YVN2 (R-3m)

YVN2 was modelled from YTaN2 (R-3m) by replacing Ta by V.

Method
r2SCAN: meta-GGA DFT (our DFT code), gave the structure
HSE06: hybrid DFT (our DFT code), relaxed for itself

Computing times, on virtual CPUs of a shared AMD EPYC server
Method | k-points | One run
r2SCAN (our DFT code) | 12×12×12 | 35 s on 1 CPU
r2SCAN+SOC (our DFT code) | 12×12×12 | 66 s on 1 CPU
HSE06 (our DFT code) | 10×10×10 | 47 s on 4 CPUs
RPA@r2SCAN (VASP) | n/a | not given
PBEsol+DMFT (w2dynamics) | 18×18×18 | not given
One run is the wall time to compute the 4-atom cell from scratch, at fixed geometry with those k-points, plus any analysis of its bands, orbitals and charges, which differs between methods. The RPA's time for a cell covers about twenty starts of its program, on the primitive cell and several k-meshes, which count as one run. DMFT's k-points and times are for primitive cells, which can have fewer atoms, and one run covers its bands and all the iterations of its loop.

A machine-learned potential finds that this structure, once disturbed, distorts and gains at least 29 meV per atom. The plasma energy is the unscreened one, from the bands' slopes on the Fermi surface, which was sampled on a fine grid of its own, and not on the k-mesh. It is not the plasmon's energy, which is shifted by transitions between bands. Among metals that have been measured, Drude fits to optical data mostly come within 10% of such values for simple and noble metals. They are up to about 40% lower for transition metals and their compounds, and lower still for strongly correlated ones. The mean over directions is a root mean square. The product ρλ of resistivity and mean free path follows from the Fermi surface alone, which was sampled on a fine grid of its own, and not on the k-mesh. It assumes one mean free path λ for all electrons, and gives neither ρ nor λ by itself. The smaller it is, the less resistivity a thin film's or wire's surfaces add. As a guide to real films it is rough: among metals that have been measured, fits to resistivity against thickness match it for some, and are larger for most, at times tenfold. The mean over directions is a harmonic one. HSE06 tends to make a metal's bands too wide and its moments too large, so a GGA is often nearer to measurement.

Structure
The crystal is trigonal (R-3m). Its primitive cell in extended XYZ format, in Å:
4
Lattice="1.5752 2.7283 0 -1.5752 2.7283 0 0 -1.8188 5.1855" pbc="T T T"
N 0 0 3.699
N 0 3.638 1.486
Y 0 0 0
V 0 1.819 2.593

Stability
At 0 K, PBEsol in our DFT code finds no imaginary vibration at the zone centre, though the machine-learned potential PET-OMAD-S finds it unstable, with imaginary vibration in a supercell of 16 atoms (down to 131i cm⁻¹). The RPA's numerical error is about 5 meV per atom in a crystal with a clear gap and 15 in one without, or at times three times that, so it doesn't resolve smaller differences. In RPA@r2SCAN (VASP), at the r2SCAN geometry, this crystal's formation energy from the elements is −1.335 eV/atom.

Properties
Method | Formation energy (eV/atom) | Volume per atom (Å³) | Drude plasma energy (mean over directions), in eV | Resistivity times mean free path, ρλ (mean over directions), in 10⁻¹⁶ Ω m²
r2SCAN | −1.404 | 11.14 | 3.35 | 14.1
HSE06 | −1.256 | 10.98 | n/a | n/a

It has no band gap in r2SCAN, and the states at the Fermi level are mainly V d. It has none in HSE06 either. The hybrid HSE12s+SOC in our DFT code has no result, as its electronic state failed the program's own checks. Dynamical mean-field theory (PBEsol+DMFT in w2dynamics; U = 5.8 eV and J = 0.64 eV on V d; a static U of 6 eV on N p) describes the paramagnet at 600 K. Such results depend on U and J, and some true Mott insulators stay metals. The paramagnet is a Fermi liquid. It has a mass enhancement of 1.8 and no large unscreened d moment.